Tetragonal Nb10FeRe from first principles

This crystal was modelled from Nb5Mn (P4/mmm) by replacing 50% of the Mn by Re in an ordered pattern, then replacing Mn by Fe.

r2SCAN: meta-GGA DFT (our DFT code), gave the structure
PBEsol: plane-wave DFT (our DFT code), relaxed for itself
MACE-MPA-0: machine-learned potential, relaxed for itself

Computing times, on virtual CPUs of a shared AMD EPYC server
Method | k-points | One run
r2SCAN (our DFT code) | 7×7×7 | 90 s on 2 CPUs
PBEsol (our DFT code) | 7×7×7 | 1.8 min on 1 CPU
r2SCAN+rVV10 (our DFT code) | 7×7×7 | 49 s on 2 CPUs
TM (VASP) | 7×7×7 | not given
MACE-MPA-0 | n/a | under 1 s on 1 CPU
One run is the wall time to compute the 12-atom cell from scratch, at fixed geometry with those k-points, plus any analysis of its bands, orbitals and charges, which differs between methods.

r2SCAN tends to overstate a metal's moments. The density of states is a broadened average over interpolated bands, and can be 20% or more from the value at the Fermi level itself. Bulk Nb10FeRe was computed with parallel spins. At its relaxed geometry under PBEsol, the lower of two antiparallel starts ends within 15 meV per magnetic atom, so the true order is left open. That test may not hold for r2SCAN, which finds much larger moments.

data_Nb10FeRe
_symmetry_space_group_name_H-M 'I4/mmm'
_symmetry_Int_Tables_number 139
_cell_length_a 4.576
_cell_length_b 4.576
_cell_length_c 19.695
_cell_angle_alpha 90
_cell_angle_beta 90
_cell_angle_gamma 90
loop_
_atom_site_label
_atom_site_fract_x
_atom_site_fract_y
_atom_site_fract_z
Re1 0 0 0.5
Fe1 0 0 0
Nb1 0 0.5 0.25
Nb2 0 0.5 0.0781
Nb3 0 0 0.3346
Nb4 0 0 0.1659

Property | Method and value
Formation energy (eV/atom) | r2SCAN gives −0.051, PBEsol gives −0.060, MACE-MPA-0 gives −0.064
Spin moment per atom (μB) | r2SCAN gives 0.05, PBEsol gives 0.03
Volume per atom (Å³) | r2SCAN gives 17.18, PBEsol gives 16.64, MACE-MPA-0 gives 17.35
Bulk modulus (GPa) | PBEsol gives 196, MACE-MPA-0 gives 203
Density of states within 0.4 eV of E_F (states/eV per atom) | r2SCAN gives 0.95, PBEsol gives 0.94
Shear modulus (GPa) | PBEsol gives 55, MACE-MPA-0 gives 37

It has no band gap in r2SCAN, and the states at the Fermi level are mainly Nb d.

At 0 K, r2SCAN finds no imaginary vibration at the zone centre.